Relaxed structures: YSc2Zn

In YSc2Zn, one Zn atom in 8 was replaced by Mg, Ni or Ga. All runs used one cell of 32 atoms, in which the atoms and the lattice relaxed.

YSc2Zn (P4/mmm), relaxed in r2SCAN:
{"group": "P4/mmm", "cell": {"a": 3.352, "c": 8.482}, "sites": [["Sc", "2h", 0.5, 0.5, 0.3054], ["Y", "1a", 0, 0, 0], ["Zn", "1b", 0, 0, 0.5]]}

YSc2Zn (P4/mmm), relaxed in PBEsol:
{"group": "P4/mmm", "cell": {"a": 3.316, "c": 8.25}, "sites": [["Sc", "2h", 0.5, 0.5, 0.3006], ["Y", "1a", 0, 0, 0], ["Zn", "1b", 0, 0, 0.5]]}

YSc2Zn (P4/mmm), relaxed in r2SCAN+rVV10:
{"group": "P4/mmm", "cell": {"a": 3.338, "c": 8.455}, "sites": [["Sc", "2h", 0.5, 0.5, 0.305], ["Y", "1a", 0, 0, 0], ["Zn", "1b", 0, 0, 0.5]]}

YSc2Zn (P4/mmm), relaxed in HSE06:
{"group": "P4/mmm", "cell": {"a": 3.372, "c": 8.52}, "sites": [["Sc", "2h", 0.5, 0.5, 0.3052], ["Y", "1a", 0, 0, 0], ["Zn", "1b", 0, 0, 0.5]]}

YSc2Zn (P4/mmm), relaxed in HSE12:
{"group": "P4/mmm", "cell": {"a": 3.372, "c": 8.544}, "sites": [["Sc", "2h", 0.5, 0.5, 0.3066], ["Y", "1a", 0, 0, 0], ["Zn", "1b", 0, 0, 0.5]]}

Mg substituting for Zn in YSc2Zn (P4/mmm), 1 in 8, relaxed in r2SCAN:
{"group": "I4/mmm", "cell": {"a": 9.536, "c": 16.96}, "sites": [["Mg", "2a", 0, 0, 0], ["Sc", "16n", 0, 0.2481, 0.4034], ["Sc", "16n", 0, 0.2586, 0.1003], ["Y", "4d", 0, 0.5, 0.25], ["Y", "4e", 0, 0, 0.2486], ["Y", "8f", 0.25, 0.25, 0.25], ["Zn", "2b", 0, 0, 0.5], ["Zn", "4c", 0, 0.5, 0], ["Zn", "8h", 0.2442, 0.2442, 0]]}

Mg substituting for Zn in YSc2Zn (P4/mmm), 1 in 8, relaxed in PBEsol:
{"group": "I4/mmm", "cell": {"a": 9.431, "c": 16.507}, "sites": [["Mg", "2a", 0, 0, 0], ["Sc", "16n", 0, 0.2484, 0.4009], ["Sc", "16n", 0, 0.2587, 0.1028], ["Y", "4d", 0, 0.5, 0.25], ["Y", "4e", 0, 0, 0.2488], ["Y", "8f", 0.25, 0.25, 0.25], ["Zn", "2b", 0, 0, 0.5], ["Zn", "4c", 0, 0.5, 0], ["Zn", "8h", 0.245, 0.245, 0]]}

Mg substituting for Zn in YSc2Zn (P4/mmm), 1 in 8, relaxed in r2SCAN+rVV10:
{"group": "I4/mmm", "cell": {"a": 9.497, "c": 16.905}, "sites": [["Mg", "2a", 0, 0, 0], ["Sc", "16n", 0, 0.2481, 0.4033], ["Sc", "16n", 0, 0.2586, 0.1005], ["Y", "4d", 0, 0.5, 0.25], ["Y", "4e", 0, 0, 0.2486], ["Y", "8f", 0.25, 0.25, 0.25], ["Zn", "2b", 0, 0, 0.5], ["Zn", "4c", 0, 0.5, 0], ["Zn", "8h", 0.2443, 0.2443, 0]]}

Mg substituting for Zn in YSc2Zn (P4/mmm), 1 in 8, relaxed in HSE06:
{"group": "I4/mmm", "cell": {"a": 9.588, "c": 17.038}, "sites": [["Mg", "2a", 0, 0, 0], ["Sc", "16n", 0, 0.2484, 0.4032], ["Sc", "16n", 0, 0.2573, 0.1], ["Y", "4d", 0, 0.5, 0.25], ["Y", "4e", 0, 0, 0.2487], ["Y", "8f", 0.25, 0.25, 0.25], ["Zn", "2b", 0, 0, 0.5], ["Zn", "4c", 0, 0.5, 0], ["Zn", "8h", 0.2449, 0.2449, 0]]}

Mg substituting for Zn in YSc2Zn (P4/mmm), 1 in 8, relaxed in HSE12:
{"group": "I4/mmm", "cell": {"a": 9.588, "c": 17.089}, "sites": [["Mg", "2a", 0, 0, 0], ["Sc", "16n", 0, 0.2483, 0.4038], ["Sc", "16n", 0, 0.2573, 0.0992], ["Y", "4d", 0, 0.5, 0.25], ["Y", "4e", 0, 0, 0.2487], ["Y", "8f", 0.25, 0.25, 0.25], ["Zn", "2b", 0, 0, 0.5], ["Zn", "4c", 0, 0.5, 0], ["Zn", "8h", 0.2445, 0.2445, 0]]}

Ni substituting for Zn in YSc2Zn (P4/mmm), 1 in 8, relaxed in r2SCAN:
{"group": "I4/mmm", "cell": {"a": 9.426, "c": 17.018}, "sites": [["Ni", "2a", 0, 0, 0], ["Sc", "16n", 0, 0.2431, 0.0941], ["Sc", "16n", 0, 0.2516, 0.4024], ["Y", "4d", 0, 0.5, 0.25], ["Y", "4e", 0, 0, 0.2514], ["Y", "8f", 0.25, 0.25, 0.25], ["Zn", "2b", 0, 0, 0.5], ["Zn", "4c", 0, 0.5, 0], ["Zn", "8h", 0.2467, 0.2467, 0.5]]}

Ni substituting for Zn in YSc2Zn (P4/mmm), 1 in 8, relaxed in PBEsol:
{"group": "I4/mmm", "cell": {"a": 9.34, "c": 16.497}, "sites": [["Ni", "2a", 0, 0, 0], ["Sc", "16n", 0, 0.2436, 0.0965], ["Sc", "16n", 0, 0.2511, 0.3999], ["Y", "4d", 0, 0.5, 0.25], ["Y", "4e", 0, 0, 0.2513], ["Y", "8f", 0.25, 0.25, 0.25], ["Zn", "2b", 0, 0, 0.5], ["Zn", "4c", 0, 0.5, 0], ["Zn", "8h", 0.2467, 0.2467, 0.5]]}

Ni substituting for Zn in YSc2Zn (P4/mmm), 1 in 8, relaxed in r2SCAN+rVV10:
{"group": "I4/mmm", "cell": {"a": 9.386, "c": 16.969}, "sites": [["Ni", "2a", 0, 0, 0], ["Sc", "16n", 0, 0.2432, 0.0942], ["Sc", "16n", 0, 0.2516, 0.4022], ["Y", "4d", 0, 0.5, 0.25], ["Y", "4e", 0, 0, 0.2513], ["Y", "8f", 0.25, 0.25, 0.25], ["Zn", "2b", 0, 0, 0.5], ["Zn", "4c", 0, 0.5, 0], ["Zn", "8h", 0.2467, 0.2467, 0.5]]}

Ni substituting for Zn in YSc2Zn (P4/mmm), 1 in 8, relaxed in HSE06:
{"group": "I4/mmm", "cell": {"a": 9.473, "c": 17.133}, "sites": [["Ni", "2a", 0, 0, 0], ["Sc", "16n", 0, 0.2419, 0.094], ["Sc", "16n", 0, 0.2518, 0.4024], ["Y", "4d", 0, 0.5, 0.25], ["Y", "4e", 0, 0, 0.2519], ["Y", "8f", 0.25, 0.25, 0.25], ["Zn", "2b", 0, 0, 0.5], ["Zn", "4c", 0, 0.5, 0], ["Zn", "8h", 0.2462, 0.2462, 0.5]]}

Ni substituting for Zn in YSc2Zn (P4/mmm), 1 in 8, relaxed in HSE12:
{"group": "I4/mmm", "cell": {"a": 9.464, "c": 17.19}, "sites": [["Ni", "2a", 0, 0, 0], ["Sc", "16n", 0, 0.2415, 0.0937], ["Sc", "16n", 0, 0.2518, 0.4028], ["Y", "4d", 0, 0.5, 0.25], ["Y", "4e", 0, 0, 0.2521], ["Y", "8f", 0.25, 0.25, 0.25], ["Zn", "2b", 0, 0, 0.5], ["Zn", "4c", 0, 0.5, 0], ["Zn", "8h", 0.2465, 0.2465, 0.5]]}

Ga substituting for Zn in YSc2Zn (P4/mmm), 1 in 8, relaxed in r2SCAN:
{"group": "I4/mmm", "cell": {"a": 9.482, "c": 16.957}, "sites": [["Ga", "2a", 0, 0, 0], ["Sc", "16n", 0, 0.25, 0.4027], ["Sc", "16n", 0, 0.2505, 0.0976], ["Y", "4d", 0, 0.5, 0.25], ["Y", "4e", 0, 0, 0.2494], ["Y", "8f", 0.25, 0.25, 0.25], ["Zn", "2b", 0, 0, 0.5], ["Zn", "4c", 0, 0.5, 0], ["Zn", "8h", 0.2485, 0.2485, 0.5]]}

Ga substituting for Zn in YSc2Zn (P4/mmm), 1 in 8, relaxed in PBEsol:
{"group": "I4/mmm", "cell": {"a": 9.372, "c": 16.539}, "sites": [["Ga", "2a", 0, 0, 0], ["Sc", "16n", 0, 0.25, 0.4001], ["Sc", "16n", 0, 0.2505, 0.1001], ["Y", "4d", 0, 0.5, 0.25], ["Y", "4e", 0, 0, 0.2493], ["Y", "8f", 0.25, 0.25, 0.25], ["Zn", "2b", 0, 0, 0.5], ["Zn", "4c", 0, 0.5, 0], ["Zn", "8h", 0.249, 0.249, 0.5]]}

Ga substituting for Zn in YSc2Zn (P4/mmm), 1 in 8, relaxed in r2SCAN+rVV10:
{"group": "I4/mmm", "cell": {"a": 9.444, "c": 16.898}, "sites": [["Ga", "2a", 0, 0, 0], ["Sc", "16n", 0, 0.25, 0.4025], ["Sc", "16n", 0, 0.2506, 0.0978], ["Y", "4d", 0, 0.5, 0.25], ["Y", "4e", 0, 0, 0.2494], ["Y", "8f", 0.25, 0.25, 0.25], ["Zn", "2b", 0, 0, 0.5], ["Zn", "4c", 0, 0.5, 0], ["Zn", "8h", 0.2486, 0.2486, 0.5]]}

Ga substituting for Zn in YSc2Zn (P4/mmm), 1 in 8, relaxed in HSE06:
{"group": "I4/mmm", "cell": {"a": 9.54, "c": 17.014}, "sites": [["Ga", "2a", 0, 0, 0], ["Sc", "16n", 0, 0.2501, 0.4026], ["Sc", "16n", 0, 0.2502, 0.0978], ["Y", "4d", 0, 0.5, 0.25], ["Y", "4e", 0, 0, 0.2494], ["Y", "8f", 0.25, 0.25, 0.25], ["Zn", "2b", 0, 0, 0.5], ["Zn", "4c", 0, 0.5, 0], ["Zn", "8h", 0.2482, 0.2482, 0.5]]}

Ga substituting for Zn in YSc2Zn (P4/mmm), 1 in 8, relaxed in HSE12:
{"group": "I4/mmm", "cell": {"a": 9.539, "c": 17.05}, "sites": [["Ga", "2a", 0, 0, 0], ["Sc", "16n", 0, 0.2501, 0.4033], ["Sc", "16n", 0, 0.2502, 0.0972], ["Y", "4d", 0, 0.5, 0.25], ["Y", "4e", 0, 0, 0.2495], ["Y", "8f", 0.25, 0.25, 0.25], ["Zn", "2b", 0, 0, 0.5], ["Zn", "4c", 0, 0.5, 0], ["Zn", "8h", 0.248, 0.248, 0.5]]}
